Magnetic moments of Gd6Pt13Ge4 (Im-3m)

The starting structure is that of Y6Pt13Al4 (Im-3m), with Y replaced by Gd, and Al replaced by Ge.

VASP relaxed the atoms and the lattice in PBE+U, with PBE PAW potentials (Ge_d, Gd, Pt), a 520 eV cutoff, Gaussian smearing of 0.1 eV, U = 6 eV on Gd f and 4×4×4 k-points along the computed cell's own vectors. The spins are collinear and spin–orbit coupling is left out, so no moment has an orbital part. An atom's moment is the part within a sphere round it, so the atoms' moments needn't add up to the cell's. In a test, a search of spin orders like the one below ended with antiparallel spins for three in four known antiferromagnets, and with parallel ones for seven in eight ferromagnets.

Computing times, on virtual CPUs of a shared server
Method | k-points | Work | Runs | Total CPU time
PBE+U (VASP) | 4×4×4 | 1 cell of 23 atoms, relaxed | 5 | 21 h
A total includes any relaxation, mostly from another method's geometry, and further runs for band edges, spin states, other properties or references, whose cells and meshes can differ.

The PBE+U formation energy is against the pure elements, each relaxed by the same method, and has no fitted corrections. In a test on known compounds, such values lay typically 0.05 eV per atom from measured enthalpies, and over 0.18 in one case of ten. It doesn't show whether the crystal is stable against other compounds.

Net spin moment of the 23-atom cell: PBE+U gives 42.60 μB
Formation energy: PBE+U gives −0.933 eV/atom
Volume: PBE+U gives 19.29 Å³ per atom

In PBE+U the state given has parallel spins, and no gap or one of under 0.1 eV. Its spins started with sizes of 7 μB on Gd. The crystal was first relaxed from a start with parallel spins, and two other patterns of signs were then tried at that geometry. The first state is the one given. The nearest other had antiparallel spins that cancel, and lay within 1 meV per atom of Gd of it, above or below. So small a difference leaves the true order open. The relaxation kept the symmetry of the atoms and their starting spins. Any distortions of under 0.02 Å were then averaged out.

The crystal is cubic, Im-3m (No. 229), with a = 9.609 Å. These and the sites are of the conventional cell, and the computed one has 23 atoms.

Element | Site | Position | Spin moment in PBE+U (μB)
Ge | 8c | 1/4, 1/4, 1/4 | −0.02
Gd | 12e | 0, 0, 0.2977 | 6.90
Pt | 24h | 0, 0.3225, 0.3225 | −0.03
Pt | 2a | 0, 0, 0 | −0.03